Cu2InAlSe4 (I-42m)

The starting structure is a calculated one from the Alexandria database (agm004872686).

How was it computed?
Structure relaxed by PBEsol in the program GPAW. Also run on that structure: the hybrid HSE06 (VASP) and r2SCAN (VASP). Relaxed separately: the machine-learned potential PET-OMat-S.

Computing times, on virtual CPUs of a shared Intel Xeon server
Method | k-points | One run
PBEsol (GPAW) | 6×6×6 | 2.4 min on 2 CPUs
r2SCAN (VASP) | 6×6×6 | not given
HSE06 (VASP) | 3×3×3 | not given
HSE12 (VASP) | 3×3×3 | not given
PET-OMat-S | n/a | under 1 s on 1 CPU
One run is the wall time to compute the 8-atom cell from scratch, at fixed geometry with those k-points, plus any analysis of its bands, orbitals and charges, which differs between methods.

What does the calculation predict?
Band gap (eV): PBEsol gives 0.06, HSE06 gives 1.21, r2SCAN gives 0.47
Formation energy (eV/atom): PBEsol gives −0.502, PET-OMat-S gives −0.528
Volume per atom (Å³): PBEsol gives 22.69, PET-OMat-S gives 23.66
Bulk modulus (GPa): PBEsol gives 68, PET-OMat-S gives 59
Harmonic-mean electron mass (m_e): r2SCAN gives 0.089
Harmonic-mean hole mass (m_e): r2SCAN gives 0.25
Shear modulus (GPa): PBEsol gives 25, PET-OMat-S gives 24
Debye temperature from elasticity (K): PBEsol gives 256, PET-OMat-S gives 250

The PBEsol gap is so narrow that the bands may be crossed or inverted. The hybrid HSE12 in the program VASP disagrees on the band gap, giving 1.55 eV.

What is known of its stability?
At 0 K, PBEsol finds no imaginary vibration at the zone centre.

Where are the atoms?
{"space_group": "I-42m (No. 121)", "abc_angstrom": [5.671, 5.671, 11.286], "angles": [90, 90, 90], "sites": [["Al", "2b", 0, 0, 0.5], ["Cu", "4d", 0, 0.5, 0.25], ["Se", "8i", 0.2651, 0.2651, 0.1344], ["In", "2a", 0, 0, 0]]}

Al has 4 Se at 2.42 Å; In has 4 Se at 2.61 Å; Cu has 4 Se at 2.40 Å.